Relaxed structures: ScInS2

In ScInS2, every Sc atom was replaced by Y or La. Each began in the structure of ScInS2, and the atoms and the lattice relaxed within its symmetry.

ScInS2 (R-3m), relaxed in PBEsol (VASP):
{"group": "R-3m", "cell": {"a": 3.693, "c": 21.957}, "sites": [["In", "3b", 0, 0, 0.5], ["S", "6c", 0, 0, 0.2677], ["Sc", "3a", 0, 0, 0]]}

ScInS2 (R-3m), relaxed in HSE03 (VASP):
{"group": "R-3m", "cell": {"a": 3.755, "c": 22.382}, "sites": [["In", "3b", 0, 0, 0.5], ["S", "6c", 0, 0, 0.2695], ["Sc", "3a", 0, 0, 0]]}

ScInS2 (R-3m), relaxed in WC (SIESTA):
{"group": "R-3m", "cell": {"a": 3.7, "c": 21.99}, "sites": [["In", "3b", 0, 0, 0.5], ["S", "6c", 0, 0, 0.268], ["Sc", "3a", 0, 0, 0]]}

YInS2 (R-3m), relaxed in PBEsol (VASP):
{"group": "R-3m", "cell": {"a": 3.916, "c": 22.128}, "sites": [["In", "3b", 0, 0, 0.5], ["S", "6c", 0, 0, 0.2649], ["Y", "3a", 0, 0, 0]]}

YInS2 (R-3m), relaxed in LDA (Quantum ESPRESSO):
{"group": "R-3m", "cell": {"a": 3.873, "c": 21.842}, "sites": [["In", "3b", 0, 0, 0.5], ["S", "6c", 0, 0, 0.264], ["Y", "3a", 0, 0, 0]]}

YInS2 (R-3m), relaxed in HSE06 (VASP):
{"group": "R-3m", "cell": {"a": 3.979, "c": 22.518}, "sites": [["In", "3b", 0, 0, 0.5], ["S", "6c", 0, 0, 0.2667], ["Y", "3a", 0, 0, 0]]}

YInS2 (R-3m), relaxed in HSE03 (VASP):
{"group": "R-3m", "cell": {"a": 3.981, "c": 22.512}, "sites": [["In", "3b", 0, 0, 0.5], ["S", "6c", 0, 0, 0.2667], ["Y", "3a", 0, 0, 0]]}

YInS2 (R-3m), relaxed in WC (SIESTA):
{"group": "R-3m", "cell": {"a": 3.924, "c": 22.127}, "sites": [["In", "3b", 0, 0, 0.5], ["S", "6c", 0, 0, 0.265], ["Y", "3a", 0, 0, 0]]}

LaInS2 (R-3m), relaxed in HSE03 (VASP):
{"group": "R-3m", "cell": {"a": 4.247, "c": 22.33}, "sites": [["In", "3b", 0, 0, 0.5], ["La", "3a", 0, 0, 0], ["S", "6c", 0, 0, 0.2643]]}

LaInS2 (R-3m), relaxed in WC (SIESTA):
{"group": "R-3m", "cell": {"a": 4.205, "c": 21.789}, "sites": [["In", "3b", 0, 0, 0.5], ["La", "3a", 0, 0, 0], ["S", "6c", 0, 0, 0.262]]}

YInS2 (R-3m), held on the lattice of ScInS2, relaxed in PBEsol (VASP):
{"group": "R-3m", "cell": {"a": 3.693, "c": 21.957}, "sites": [["In", "3b", 0, 0, 0.5], ["S", "6c", 0, 0, 0.261], ["Y", "3a", 0, 0, 0]]}

YInS2 (R-3m), held on the lattice of ScInS2, relaxed in LDA (Quantum ESPRESSO):
{"group": "R-3m", "cell": {"a": 3.647, "c": 21.665}, "sites": [["In", "3b", 0, 0, 0.5], ["S", "6c", 0, 0, 0.2599], ["Y", "3a", 0, 0, 0]]}

YInS2 (R-3m), held on the lattice of ScInS2, relaxed in HSE06 (VASP):
{"group": "R-3m", "cell": {"a": 3.753, "c": 22.388}, "sites": [["In", "3b", 0, 0, 0.5], ["S", "6c", 0, 0, 0.2633], ["Y", "3a", 0, 0, 0]]}

YInS2 (R-3m), held on the lattice of ScInS2, relaxed in HSE03 (VASP):
{"group": "R-3m", "cell": {"a": 3.755, "c": 22.383}, "sites": [["In", "3b", 0, 0, 0.5], ["S", "6c", 0, 0, 0.2632], ["Y", "3a", 0, 0, 0]]}

YInS2 (R-3m), held on the lattice of ScInS2, relaxed in WC (SIESTA):
{"group": "R-3m", "cell": {"a": 3.7, "c": 21.99}, "sites": [["In", "3b", 0, 0, 0.5], ["S", "6c", 0, 0, 0.2614], ["Y", "3a", 0, 0, 0]]}
